Relaxed structures: ZrSe3

One point defect at a time was put into ZrSe3: Se vacancy (site 2 of 3); Zr vacancy; Se interstitial. The perfect cell has 32 atoms. Its lattice was held, and the atoms relaxed.

ZrSe3 (P21/m), relaxed in PBE+D3(BJ) (VASP):
{"group": "P2_1/m", "cell": {"a": 5.355, "b": 3.727, "c": 9.348, "beta": 97.42}, "sites": [["Se", "2e", 0.1092, 0.75, 0.8393], ["Se", "2e", 0.2367, 0.75, 0.4439], ["Se", "2e", 0.4461, 0.25, 0.1708], ["Zr", "2e", 0.2859, 0.25, 0.6605]]}

A neutral Se vacancy (site 2 of 3) in ZrSe3 (P21/m), 32-atom cell, relaxed in PBE+D3(BJ) (VASP):
31
Lattice="-5.355 7.4548 -0.0142 -5.355 -7.4548 -0.0142 4.1236 0 9.2809" pbc="T T T"
Se -6.181 -2.795 1.456
Se -6.182 0.929 1.459
Se -0.826 0.931 1.47
Se -6.182 4.662 1.459
Se -3.218 -2.789 1.592
Se -8.573 0.925 1.577
Se -3.215 0.92 1.599
Se -3.215 4.671 1.599
Zr -1.984 -4.659 3.135
Zr -7.333 -0.931 3.139
Zr -1.977 2.796 3.135
Zr -1.978 -0.933 3.153
Se -4.664 -4.659 4.071
Se 0.689 -0.988 4.09
Se -4.666 -0.875 4.075
Se -4.665 2.796 4.113
Se -1.997 -2.819 5.173
Se -1.973 0.95 5.17
Se -7.352 0.955 5.159
Se -1.973 4.641 5.17
Zr -4.669 -2.763 6.054
Zr 0.687 -2.802 6.139
Zr -4.668 0.938 6.125
Zr 0.686 0.9 6.068
Se -5.843 -0.962 7.748
Se -3.451 -0.966 7.684
Se 1.904 -0.898 7.698
Se -3.467 2.796 7.724
Se -0.49 -4.659 7.768
Se -0.488 -0.902 7.762
Se 0.649 2.796 7.818

A neutral Zr vacancy in ZrSe3 (P21/m), 32-atom cell, relaxed in PBE+D3(BJ) (VASP):
31
Lattice="-5.355 7.4548 -0.0142 -5.355 -7.4548 -0.0142 4.1236 0 9.2809" pbc="T T T"
Se -6.212 -2.815 1.406
Se -6.183 0.932 1.426
Se -0.837 0.932 1.412
Se -6.212 4.679 1.406
Se -8.573 0.932 1.604
Se -3.22 0.932 1.613
Se -3.257 -2.821 1.659
Se -3.257 4.685 1.659
Zr -7.322 -0.906 3.143
Zr -1.94 -0.907 3.146
Zr -1.94 2.771 3.146
Zr -1.967 -4.685 3.157
Se -4.652 -4.636 4.047
Se 0.703 -0.955 4.061
Se -4.637 -0.939 4.092
Se -4.637 2.803 4.092
Se -1.942 -2.799 5.158
Se -7.221 0.932 5.154
Se -1.891 0.932 5.164
Se -1.942 4.662 5.158
Zr -4.625 -2.829 6.104
Zr 0.73 -2.762 6.118
Zr -4.569 0.932 6.081
Se -3.537 -4.952 7.379
Se 1.818 -0.639 7.393
Se -3.357 -0.969 7.655
Se -3.357 2.833 7.655
Se -0.387 -4.689 7.805
Se -5.742 -0.902 7.791
Se -0.291 -1.197 8.127
Se -0.291 3.06 8.127

A neutral Se interstitial in ZrSe3 (P21/m), 32-atom cell, relaxed in PBE+D3(BJ) (VASP):
33
Lattice="-5.355 7.4548 -0.0142 -5.355 -7.4548 -0.0142 4.1236 0 9.2809" pbc="T T T"
Se -6.835 3.892 0.405
Se -6.064 -2.844 1.417
Se -6.113 0.801 1.417
Se -8.496 0.963 1.449
Se -3.117 4.696 1.446
Se -3.174 1.02 1.523
Se -0.787 0.962 1.493
Se -3.324 -2.601 1.613
Se -5.658 5.031 2.104
Zr -7.262 2.877 2.996
Zr -7.308 -0.943 3.059
Zr -1.94 2.852 3.086
Zr -2.011 -0.797 3.218
Se -4.671 -0.996 4.041
Se -4.612 -4.673 4.072
Se 0.75 -0.869 4.146
Se -4.641 2.741 4.061
Se -7.344 0.96 5.036
Se -1.978 -2.783 5.142
Se -1.963 4.678 5.1
Se -1.95 1.018 5.158
Zr -4.738 0.857 6.015
Zr -4.65 -2.827 6.093
Zr 0.728 0.966 6.137
Zr -4.668 4.641 6.059
Se -3.374 2.636 7.342
Se -3.438 -0.944 7.603
Se 1.95 -0.947 7.626
Se -0.471 -4.667 7.724
Se -3.372 -4.642 7.665
Se -5.827 -0.97 7.763
Se -0.438 -0.942 7.763
Se -0.48 2.782 7.76
